Computed properties of GdPdAs2 (P4/nmm)

This crystal was derived from GdPdSb2 (P4/nmm) by replacing Sb by As.

How was it computed?
VASP relaxed the cell in PBEsol, with PBE PAW potentials (As, Pd, Gd), a 500 eV cutoff, Gaussian smearing of 0.1 eV. That geometry also served for r2SCAN (VASP). A copy was also relaxed with the machine-learned potential MACE-MPA-0.

Computing times, on virtual CPUs of a shared AMD EPYC server
Method | k-points | One run
PBEsol (VASP) | 8×8×4 | 2.7 min on 16 CPUs
r2SCAN (VASP) | 8×8×4 | 21 min on 2 CPUs
MACE-MPA-0 | n/a | under 1 s on 1 CPU
One run is the wall time to compute the 8-atom cell from scratch, at fixed geometry with those k-points, plus any analysis of its bands, orbitals and charges, which differs between methods.

PBEsol: Without U the 4f levels lie too near the Fermi level. r2SCAN: Without U the 4f levels lie too near the Fermi level. The density of states is a broadened average over interpolated bands, and can be 20% or more from the value at the Fermi level itself. The spins were started parallel, and another order may lie lower.

Where are the atoms?
The crystal is tetragonal (P4/nmm). Its primitive cell in POSCAR format:
GdPdAs2
1.0
4.002 0 0
0 4.002 0
0 0 9.5796
Pd As Gd
2 4 2
Direct
0 0 0
0.5 0.5 0
0 0 0.5
0.5 0.5 0.5
0.5 0 0.8333
0 0.5 0.1667
0.5 0 0.265
0 0.5 0.735

What does the calculation predict?
Property | PBEsol | MACE-MPA-0 | r2SCAN
Formation energy (eV/atom) | −0.937 | −0.919 | n/a
Spin moment per atom (μB) | 1.73 | n/a | 1.80
Volume per atom (Å³) | 19.18 | 20.21 | n/a
Density of states at E_F (states/eV per atom) | 0.90 | n/a | 0.76

It has no band gap in PBEsol, and the states at the Fermi level are mainly Pd d and As p.

What is known of its stability?
At 0 K, MACE-MPA-0 finds it unstable, with imaginary vibration at the zone centre (down to 118i cm⁻¹).